Relaxed structures: ZnAl

Films of ZnAl with (11-20) faces were cut to different thicknesses. Each has the bulk's composition, and bare surfaces. Indices refer to the conventional cell of the ordered crystal (R-3m). On the cubic axes of the simpler crystal in which Al and Zn aren't told apart, (11-20) is of the type {110}. The in-plane lattice was held at the bulk's, and all atoms relaxed.

ZnAl (R-3m), relaxed in PBE (GPAW):
{"group": "R-3m", "cell": {"a": 2.868, "c": 13.344}, "sites": [["Al", "3a", 0, 0, 0], ["Zn", "3b", 0, 0, 0.5]]}

The (11-20) surface of ZnAl (R-3m), 4.3 Å film, relaxed in PBE (GPAW):
6
Lattice="4.7449 0.0007 0 -1.7351 4.656 0 0 0 15.8691" pbc="T T F"
Zn 2.372 0 6.492
Al -0.868 2.328 6.471
Al 0 0 7.935
Zn 1.505 2.328 7.935
Zn 2.372 0 9.377
Al -0.868 2.328 9.398

The (11-20) surface of ZnAl (R-3m), 5.7 Å film, relaxed in PBE (GPAW):
8
Lattice="4.7449 0.0007 0 -1.7351 4.656 0 0 0 17.3036" pbc="T T F"
Al -0.868 2.328 6.553
Zn 2.372 0 6.682
Zn 1.505 2.328 7.715
Al 0 0 7.914
Al -0.868 2.328 9.389
Zn 2.372 0 9.589
Zn 1.505 2.328 10.622
Al 0 0 10.75

The (11-20) surface of ZnAl (R-3m), 7.2 Å film, relaxed in PBE (GPAW):
10
Lattice="4.7449 0.0007 0 -1.7351 4.656 0 0 0 18.7382" pbc="T T F"
Zn 2.372 0 6.631
Al -0.868 2.328 6.586
Al 0 0 7.917
Zn 1.505 2.328 7.892
Zn 2.372 0 9.369
Al -0.868 2.328 9.369
Al 0 0 10.821
Zn 1.505 2.328 10.846
Zn 2.372 0 12.107
Al -0.868 2.328 12.152

The (11-20) surface of ZnAl (R-3m), 8.6 Å film, relaxed in PBE (GPAW):
12
Lattice="4.7449 0.0007 0 -1.7351 4.656 0 0 0 20.1727" pbc="T T F"
Al -0.868 2.328 6.616
Zn 2.372 0 6.661
Al 0 0 7.877
Zn 1.505 2.328 7.869
Zn 2.372 0 9.441
Al -0.868 2.328 9.399
Zn 1.505 2.328 10.732
Al 0 0 10.774
Zn 2.372 0 12.304
Al -0.868 2.328 12.296
Zn 1.505 2.328 13.512
Al 0 0 13.556
